Relaxed structures: In2V2O7

The amount of Pb in In2V2O7 was varied, by putting it in place of one In atom in cells of 44 and 22 atoms. In each cell the atoms and the lattice relaxed.

In2V2O7 (C2/m), spin-polarized, relaxed in HSE06:
{"group": "C2/m", "cell": {"a": 6.307, "b": 9.136, "c": 5.131, "beta": 99.84}, "sites": [["In", "4g", 0, 0.3136, 0], ["O", "2c", 0, 0, 0.5], ["O", "4i", 0.0734, 0.5, 0.277], ["O", "8j", 0.2273, 0.1654, 0.2059], ["V", "4i", 0.2491, 0, 0.3971]]}

Pb substituting for In in In2V2O7 (C2/m), 12.5% Pb, spin-polarized, relaxed in PBEsol:
{"group": "C2", "cell": {"a": 13.027, "b": 9.197, "c": 11.124, "beta": 116.67}, "sites": [["In", "2a", 0, 0.0623, 0], ["In", "2a", 0, 0.4356, 0], ["In", "2b", 0, 0.9413, 0.5], ["In", "4c", 0.2437, 0.933, 0.2441], ["In", "4c", 0.2491, 0.561, 0.2469], ["O", "4c", 0.0301, 0.2465, 0.8936], ["O", "4c", 0.0464, 0.7634, 0.3984], ["O", "4c", 0.0597, 0.9124, 0.162], ["O", "4c", 0.0626, 0.5822, 0.1665], ["O", "4c", 0.0627, 0.0901, 0.6673], ["O", "4c", 0.0782, 0.4141, 0.6977], ["O", "4c", 0.1192, 0.268, 0.3792], ["O", "4c", 0.123, 0.7471, 0.8637], ["O", "4c", 0.1857, 0.0822, 0.0819], ["O", "4c", 0.1862, 0.4113, 0.0818], ["O", "4c", 0.1871, 0.9136, 0.5911], ["O", "4c", 0.2093, 0.5899, 0.5939], ["O", "4c", 0.2191, 0.7486, 0.3531], ["O", "4c", 0.2269, 0.2407, 0.8679], ["Pb", "2b", 0, 0.5539, 0.5], ["V", "4c", 0.0256, 0.2513, 0.7284], ["V", "4c", 0.0287, 0.7484, 0.2267], ["V", "4c", 0.2266, 0.7534, 0.5261], ["V", "4c", 0.2298, 0.2461, 0.0318]]}

Pb substituting for In in In2V2O7 (C2/m), 12.5% Pb, spin-polarized, relaxed in r2SCAN:
{"group": "C2", "cell": {"a": 13.141, "b": 9.074, "c": 11.081, "beta": 115.01}, "sites": [["In", "2a", 0, 0.4446, 0], ["In", "2b", 0, 0.5598, 0.5], ["In", "2b", 0, 0.9344, 0.5], ["In", "4c", 0.2427, 0.4347, 0.7396], ["In", "4c", 0.2489, 0.059, 0.7437], ["O", "4c", 0.011, 0.745, 0.3802], ["O", "4c", 0.0486, 0.2595, 0.9052], ["O", "4c", 0.0604, 0.5956, 0.1719], ["O", "4c", 0.0629, 0.4166, 0.6627], ["O", "4c", 0.0668, 0.0738, 0.6667], ["O", "4c", 0.0822, 0.9095, 0.2098], ["O", "4c", 0.1181, 0.2433, 0.3509], ["O", "4c", 0.1218, 0.7797, 0.8915], ["O", "4c", 0.182, 0.4222, 0.0902], ["O", "4c", 0.1854, 0.5833, 0.5743], ["O", "4c", 0.1879, 0.9061, 0.5771], ["O", "4c", 0.2084, 0.0912, 0.101], ["O", "4c", 0.2173, 0.2488, 0.8486], ["O", "4c", 0.2435, 0.7401, 0.3821], ["Pb", "2a", 0, 0.0461, 0], ["V", "4c", 0.011, 0.7544, 0.221], ["V", "4c", 0.0375, 0.2461, 0.7323], ["V", "4c", 0.2184, 0.2547, 0.0223], ["V", "4c", 0.2456, 0.7441, 0.5419]]}

Pb substituting for In in In2V2O7 (C2/m), 25% Pb, spin-polarized, relaxed in PBEsol:
22
Lattice="6.4484 0.0003 -0.0182 -2.3076 -4.6434 -5.0713 -2.3072 4.6437 -5.0717" pbc="T T T"
O -1.312 0.104 -8.65
V -3.463 0.01 -8.114
O 1.27 0.131 -7.617
V -0.389 -0.005 -7.11
O -2.674 -0.074 -6.444
O -0.584 1.478 -6.227
O 3.05 3.149 -6.23
O 2.86 -3.146 -6.056
O -0.389 -1.507 -6.133
In 0.904 -2.877 -5.066
In 4.128 -1.752 -5.075
In 4.129 1.664 -5.076
Pb 0.904 2.846 -5.067
O -1.051 -3.147 -4.077
O 2.198 -1.506 -4
O 2.392 1.479 -3.907
O -1.24 3.148 -3.904
O 4.483 -0.073 -3.69
V 2.198 -0.005 -3.024
O 0.539 0.131 -2.517
V 5.272 0.01 -2.019
O 3.121 0.105 -1.484
